Relaxed structures: CuGe2As3

Hydrostatic pressure was applied to CuGe2As3. The atoms and the lattice relaxed at each pressure.

CuGe2As3 (Cc), relaxed in PBEsol (GPAW):
{"group": "Cc", "cell": {"a": 6.842, "b": 11.888, "c": 6.87, "beta": 109.39}, "sites": [["As", "4a", 0.1024, 0.0762, 0.3583], ["As", "4a", 0.1131, 0.2457, 0.874], ["As", "4a", 0.1351, 0.4181, 0.3712], ["Cu", "4a", 0.4995, 0.4159, 0.4994], ["Ge", "4a", 0.478, 0.0818, 0.4882], ["Ge", "4a", 0.4984, 0.2516, 0.9895]]}

CuGe2As3 (Cc), relaxed in SOGGA (VASP):
{"group": "Cc", "cell": {"a": 6.805, "b": 11.816, "c": 6.826, "beta": 109.29}, "sites": [["As", "4a", 0.102, 0.076, 0.3582], ["As", "4a", 0.1135, 0.2459, 0.8742], ["As", "4a", 0.1357, 0.4182, 0.371], ["Cu", "4a", 0.4994, 0.4155, 0.4993], ["Ge", "4a", 0.4774, 0.0816, 0.4882], ["Ge", "4a", 0.4986, 0.2514, 0.9896]]}

CuGe2As3 (Cc), at 0.5 GPa, relaxed in r2SCAN (VASP):
{"group": "Cc", "cell": {"a": 6.83, "b": 11.861, "c": 6.848, "beta": 109.22}, "sites": [["As", "4a", 0.1043, 0.0777, 0.3592], ["As", "4a", 0.1139, 0.2458, 0.8738], ["As", "4a", 0.1334, 0.4185, 0.3708], ["Cu", "4a", 0.4984, 0.4165, 0.4987], ["Ge", "4a", 0.478, 0.0824, 0.4884], ["Ge", "4a", 0.4984, 0.2512, 0.9897]]}

CuGe2As3 (Cc), at 0.5 GPa, relaxed in PBEsol (GPAW):
{"group": "Cc", "cell": {"a": 6.827, "b": 11.859, "c": 6.853, "beta": 109.34}, "sites": [["As", "4a", 0.1023, 0.0762, 0.3582], ["As", "4a", 0.1133, 0.2458, 0.8741], ["As", "4a", 0.1352, 0.4181, 0.3711], ["Cu", "4a", 0.4995, 0.4158, 0.4994], ["Ge", "4a", 0.4777, 0.0817, 0.4882], ["Ge", "4a", 0.4985, 0.2515, 0.9896]]}

CuGe2As3 (Cc), at 0.5 GPa, relaxed in SOGGA (VASP):
{"group": "Cc", "cell": {"a": 6.789, "b": 11.789, "c": 6.813, "beta": 109.29}, "sites": [["As", "4a", 0.1018, 0.0759, 0.3582], ["As", "4a", 0.1135, 0.2461, 0.8741], ["As", "4a", 0.1358, 0.4182, 0.3709], ["Cu", "4a", 0.4995, 0.4152, 0.4994], ["Ge", "4a", 0.4772, 0.0815, 0.4882], ["Ge", "4a", 0.4987, 0.2515, 0.9897]]}

CuGe2As3 (Cc), at 1 GPa, relaxed in r2SCAN (VASP):
{"group": "Cc", "cell": {"a": 6.815, "b": 11.835, "c": 6.832, "beta": 109.2}, "sites": [["As", "4a", 0.1042, 0.0777, 0.3591], ["As", "4a", 0.114, 0.2459, 0.8739], ["As", "4a", 0.1335, 0.4185, 0.3707], ["Cu", "4a", 0.4984, 0.4165, 0.4985], ["Ge", "4a", 0.4779, 0.0823, 0.4884], ["Ge", "4a", 0.4985, 0.2511, 0.9899]]}

CuGe2As3 (Cc), at 1 GPa, relaxed in PBEsol (GPAW):
{"group": "Cc", "cell": {"a": 6.813, "b": 11.83, "c": 6.837, "beta": 109.31}, "sites": [["As", "4a", 0.1021, 0.0761, 0.3582], ["As", "4a", 0.1135, 0.246, 0.8741], ["As", "4a", 0.1354, 0.4182, 0.371], ["Cu", "4a", 0.4994, 0.4156, 0.4993], ["Ge", "4a", 0.4775, 0.0816, 0.4882], ["Ge", "4a", 0.4986, 0.2515, 0.9897]]}

CuGe2As3 (Cc), at 1 GPa, relaxed in SOGGA (VASP):
{"group": "Cc", "cell": {"a": 6.775, "b": 11.764, "c": 6.798, "beta": 109.28}, "sites": [["As", "4a", 0.1016, 0.0758, 0.3582], ["As", "4a", 0.1136, 0.2463, 0.8742], ["As", "4a", 0.1358, 0.4182, 0.3709], ["Cu", "4a", 0.4995, 0.4151, 0.4994], ["Ge", "4a", 0.4771, 0.0814, 0.4882], ["Ge", "4a", 0.4988, 0.2515, 0.9897]]}

CuGe2As3 (Cc), at 1.5 GPa, relaxed in r2SCAN (VASP):
{"group": "Cc", "cell": {"a": 6.801, "b": 11.811, "c": 6.818, "beta": 109.2}, "sites": [["As", "4a", 0.104, 0.0776, 0.3591], ["As", "4a", 0.1141, 0.246, 0.874], ["As", "4a", 0.1335, 0.4185, 0.3707], ["Cu", "4a", 0.4984, 0.4163, 0.4985], ["Ge", "4a", 0.4778, 0.0822, 0.4884], ["Ge", "4a", 0.4986, 0.2511, 0.9899]]}

CuGe2As3 (Cc), at 1.5 GPa, relaxed in PBEsol (GPAW):
{"group": "Cc", "cell": {"a": 6.798, "b": 11.804, "c": 6.821, "beta": 109.29}, "sites": [["As", "4a", 0.102, 0.0761, 0.3582], ["As", "4a", 0.1136, 0.2461, 0.8741], ["As", "4a", 0.1354, 0.4182, 0.3709], ["Cu", "4a", 0.4994, 0.4154, 0.4993], ["Ge", "4a", 0.4774, 0.0816, 0.4882], ["Ge", "4a", 0.4987, 0.2515, 0.9898]]}

CuGe2As3 (Cc), at 1.5 GPa, relaxed in SOGGA (VASP):
{"group": "Cc", "cell": {"a": 6.761, "b": 11.741, "c": 6.783, "beta": 109.27}, "sites": [["As", "4a", 0.1015, 0.0757, 0.3582], ["As", "4a", 0.1137, 0.2464, 0.8742], ["As", "4a", 0.1358, 0.4182, 0.3708], ["Cu", "4a", 0.4995, 0.4149, 0.4994], ["Ge", "4a", 0.477, 0.0813, 0.4882], ["Ge", "4a", 0.4989, 0.2515, 0.9898]]}

CuGe2As3 (Cc), at 2 GPa, relaxed in r2SCAN (VASP):
{"group": "Cc", "cell": {"a": 6.787, "b": 11.787, "c": 6.803, "beta": 109.2}, "sites": [["As", "4a", 0.1039, 0.0775, 0.359], ["As", "4a", 0.1142, 0.2461, 0.8741], ["As", "4a", 0.1336, 0.4184, 0.3707], ["Cu", "4a", 0.4984, 0.4162, 0.4984], ["Ge", "4a", 0.4778, 0.0821, 0.4884], ["Ge", "4a", 0.4987, 0.2512, 0.99]]}

CuGe2As3 (Cc), at 2 GPa, relaxed in PBEsol (GPAW):
{"group": "Cc", "cell": {"a": 6.783, "b": 11.782, "c": 6.806, "beta": 109.26}, "sites": [["As", "4a", 0.1019, 0.076, 0.3583], ["As", "4a", 0.1137, 0.2463, 0.8742], ["As", "4a", 0.1355, 0.4182, 0.3708], ["Cu", "4a", 0.4995, 0.4152, 0.4993], ["Ge", "4a", 0.4773, 0.0815, 0.4882], ["Ge", "4a", 0.4987, 0.2515, 0.9898]]}

CuGe2As3 (Cc), at 2 GPa, relaxed in SOGGA (VASP):
{"group": "Cc", "cell": {"a": 6.747, "b": 11.716, "c": 6.769, "beta": 109.27}, "sites": [["As", "4a", 0.1014, 0.0756, 0.3582], ["As", "4a", 0.1139, 0.2465, 0.8743], ["As", "4a", 0.1358, 0.4182, 0.3708], ["Cu", "4a", 0.4994, 0.4147, 0.4993], ["Ge", "4a", 0.4769, 0.0813, 0.4882], ["Ge", "4a", 0.4991, 0.2515, 0.9899]]}
